Relaxed structures: WMo2S5Te

In WMo2S5Te, every W atom was replaced by Sn or Ta. Each began in the structure of WMo2S5Te, and the atoms and the lattice relaxed within its symmetry.

WMo2S5Te (P3m1), relaxed in vdW-DF2 (VASP):
{"group": "P3m1", "cell": {"a": 3.354, "c": 19.717}, "sites": [["Mo", "1b", "1/3", "2/3", 0.6832], ["Mo", "1c", "2/3", "1/3", 0.3235], ["S", "1a", 0, 0, 0.7606], ["S", "1b", "1/3", "2/3", 0.2443], ["S", "1b", "1/3", "2/3", 0.4027], ["S", "1c", "2/3", "1/3", 0.0813], ["S", "1c", "2/3", "1/3", 0.9224], ["Te", "1a", 0, 0, 0.5823], ["W", "1a", 0, 0, 0.0018]]}

SnMo2S5Te (P3m1), relaxed in vdW-DF2 (VASP):
{"group": "P3m1", "cell": {"a": 3.515, "c": 19.464}, "sites": [["Mo", "1b", "1/3", "2/3", 0.6808], ["Mo", "1c", "2/3", "1/3", 0.327], ["S", "1a", 0, 0, 0.7561], ["S", "1b", "1/3", "2/3", 0.2488], ["S", "1b", "1/3", "2/3", 0.4051], ["S", "1c", "2/3", "1/3", 0.0869], ["S", "1c", "2/3", "1/3", 0.915], ["Sn", "1a", 0, 0, 0.0009], ["Te", "1a", 0, 0, 0.5815]]}

TaMo2S5Te (P3m1), relaxed in vdW-DF2 (VASP):
{"group": "P3m1", "cell": {"a": 3.407, "c": 19.552}, "sites": [["Mo", "1b", "1/3", "2/3", 0.6832], ["Mo", "1c", "2/3", "1/3", 0.3236], ["S", "1a", 0, 0, 0.7598], ["S", "1b", "1/3", "2/3", 0.2443], ["S", "1b", "1/3", "2/3", 0.4028], ["S", "1c", "2/3", "1/3", 0.0831], ["S", "1c", "2/3", "1/3", 0.9209], ["Ta", "1a", 0, 0, 0.002], ["Te", "1a", 0, 0, 0.5823]]}

TaMo2S5Te (P3m1), relaxed in r2SCAN+D3(BJ) (VASP):
{"group": "P3m1", "cell": {"a": 3.282, "c": 18.671}, "sites": [["Mo", "1b", "1/3", "2/3", 0.6825], ["Mo", "1c", "2/3", "1/3", 0.3245], ["S", "1a", 0, 0, 0.7614], ["S", "1b", "1/3", "2/3", 0.243], ["S", "1b", "1/3", "2/3", 0.4057], ["S", "1c", "2/3", "1/3", 0.0855], ["S", "1c", "2/3", "1/3", 0.9182], ["Ta", "1a", 0, 0, 0.0018], ["Te", "1a", 0, 0, 0.5794]]}
